Relaxed structures: HBr

Hydrostatic pressure was applied to HBr. The atoms and the lattice relaxed at each pressure.

HBr (Cmc21), relaxed in HSE06+D3 (VASP):
{"group": "Cmc2_1", "cell": {"a": 6.598, "b": 5.411, "c": 5.611}, "sites": [["Br", "4a", 0, 0.2504, 0.3193], ["H", "4a", 0, 0.0636, 0.5017]]}

HBr (Cmc21), relaxed in rVV10 (our DFT code):
{"group": "Cmc2_1", "cell": {"a": 6.169, "b": 5.164, "c": 5.38}, "sites": [["Br", "4a", 0, 0.2618, 0.3144], ["H", "4a", 0, 0.0591, 0.5066]]}

HBr (Cmc21), relaxed in r2SCAN+D3(BJ) (our DFT code):
{"group": "Cmc2_1", "cell": {"a": 6.217, "b": 5.263, "c": 5.422}, "sites": [["Br", "4a", 0, 0.2557, 0.3164], ["H", "4a", 0, 0.0605, 0.5046]]}

HBr (Cmc21), relaxed in optB86b-vdW (VASP):
{"group": "Cmc2_1", "cell": {"a": 6.209, "b": 5.195, "c": 5.365}, "sites": [["Br", "4a", 0, 0.2573, 0.3137], ["H", "4a", 0, 0.0562, 0.5073]]}

HBr (Cmc21), relaxed in vdW-DF-cx (SIESTA):
{"group": "Cmc2_1", "cell": {"a": 6.3, "b": 5.283, "c": 5.195}, "sites": [["Br", "4a", 0, 0.2401, 0.3054], ["H", "4a", 0, 0.0367, 0.5156]]}

HBr (Cmc21), at 0.5 GPa, relaxed in HSE06+D3 (VASP):
{"group": "Cmc2_1", "cell": {"a": 6.318, "b": 5.219, "c": 5.49}, "sites": [["Br", "4a", 0, 0.2573, 0.3174], ["H", "4a", 0, 0.0629, 0.5036]]}

HBr (Cmc21), at 0.5 GPa, relaxed in rVV10 (our DFT code):
{"group": "Cmc2_1", "cell": {"a": 6.012, "b": 5.108, "c": 5.313}, "sites": [["Br", "4a", 0, 0.2637, 0.3133], ["H", "4a", 0, 0.0581, 0.5077]]}

HBr (Cmc21), at 0.5 GPa, relaxed in r2SCAN+D3(BJ) (our DFT code):
{"group": "Cmc2_1", "cell": {"a": 6.033, "b": 5.17, "c": 5.331}, "sites": [["Br", "4a", 0, 0.2579, 0.3148], ["H", "4a", 0, 0.0581, 0.5062]]}

HBr (Cmc21), at 0.5 GPa, relaxed in vdW-DF-cx (SIESTA):
{"group": "Cmc2_1", "cell": {"a": 6.082, "b": 5.158, "c": 5.14}, "sites": [["Br", "4a", 0, 0.2447, 0.3041], ["H", "4a", 0, 0.035, 0.5169]]}

HBr (Cmc21), at 1 GPa, relaxed in HSE06+D3 (VASP):
{"group": "Cmc2_1", "cell": {"a": 6.138, "b": 5.152, "c": 5.382}, "sites": [["Br", "4a", 0, 0.26, 0.3158], ["H", "4a", 0, 0.0618, 0.5052]]}

HBr (Cmc21), at 1 GPa, relaxed in rVV10 (our DFT code):
{"group": "Cmc2_1", "cell": {"a": 5.901, "b": 5.062, "c": 5.262}, "sites": [["Br", "4a", 0, 0.2652, 0.3124], ["H", "4a", 0, 0.057, 0.5086]]}

HBr (Cmc21), at 1 GPa, relaxed in r2SCAN+D3(BJ) (our DFT code):
{"group": "Cmc2_1", "cell": {"a": 5.906, "b": 5.102, "c": 5.263}, "sites": [["Br", "4a", 0, 0.2593, 0.3135], ["H", "4a", 0, 0.0561, 0.5075]]}

HBr (Cmc21), at 1 GPa, relaxed in vdW-DF-cx (SIESTA):
{"group": "Cmc2_1", "cell": {"a": 5.947, "b": 5.079, "c": 5.092}, "sites": [["Br", "4a", 0, 0.2474, 0.3029], ["H", "4a", 0, 0.0328, 0.5181]]}

HBr (Cmc21), at 1.5 GPa, relaxed in HSE06+D3 (VASP):
{"group": "Cmc2_1", "cell": {"a": 6.017, "b": 5.053, "c": 5.331}, "sites": [["Br", "4a", 0, 0.2627, 0.3148], ["H", "4a", 0, 0.0602, 0.5062]]}

HBr (Cmc21), at 1.5 GPa, relaxed in rVV10 (our DFT code):
{"group": "Cmc2_1", "cell": {"a": 5.811, "b": 5.022, "c": 5.219}, "sites": [["Br", "4a", 0, 0.2663, 0.3117], ["H", "4a", 0, 0.0558, 0.5093]]}

HBr (Cmc21), at 1.5 GPa, relaxed in r2SCAN+D3(BJ) (our DFT code):
{"group": "Cmc2_1", "cell": {"a": 5.81, "b": 5.05, "c": 5.208}, "sites": [["Br", "4a", 0, 0.2603, 0.3124], ["H", "4a", 0, 0.0542, 0.5086]]}

HBr (Cmc21), at 1.5 GPa, relaxed in optB86b-vdW (VASP):
{"group": "Cmc2_1", "cell": {"a": 5.807, "b": 5.003, "c": 5.183}, "sites": [["Br", "4a", 0, 0.2629, 0.3104], ["H", "4a", 0, 0.0512, 0.5106]]}

HBr (Cmc21), at 1.5 GPa, relaxed in vdW-DF-cx (SIESTA):
{"group": "Cmc2_1", "cell": {"a": 5.842, "b": 5.022, "c": 5.054}, "sites": [["Br", "4a", 0, 0.2495, 0.302], ["H", "4a", 0, 0.0312, 0.519]]}
